Relaxed structures: Co3NiSi8

In Co3NiSi8, one Ni atom in 4 was replaced by Cu or Ru. All runs used one cell of 48 atoms, in which the atoms and the lattice relaxed.

Co3NiSi8 (Pm-3m), relaxed in PBE (VASP):
{"group": "Pm-3m", "cell": {"a": 5.369}, "sites": [["Co", "3c", 0, 0.5, 0.5], ["Ni", "1a", 0, 0, 0], ["Si", "8g", 0.2521, 0.2521, 0.2521]]}

Cu substituting for Ni in Co3NiSi8 (Pm-3m), 1 in 4, relaxed in PBE (VASP):
{"group": "Im-3m", "cell": {"a": 10.755}, "sites": [["Co", "24h", 0, 0.2499, 0.2499], ["Cu", "2a", 0, 0, 0], ["Ni", "6b", 0, 0, 0.5], ["Si", "16f", 0.1286, 0.1286, 0.1286], ["Si", "48k", 0.1255, 0.374, 0.374]]}

Ru substituting for Ni in Co3NiSi8 (Pm-3m), 1 in 4, relaxed in PBE (VASP):
{"group": "Im-3m", "cell": {"a": 10.775}, "sites": [["Co", "24h", 0, 0.2519, 0.2519], ["Ni", "6b", 0, 0, 0.5], ["Ru", "2a", 0, 0, 0], ["Si", "16f", 0.1302, 0.1302, 0.1302], ["Si", "48k", 0.1252, 0.1252, 0.3733]]}
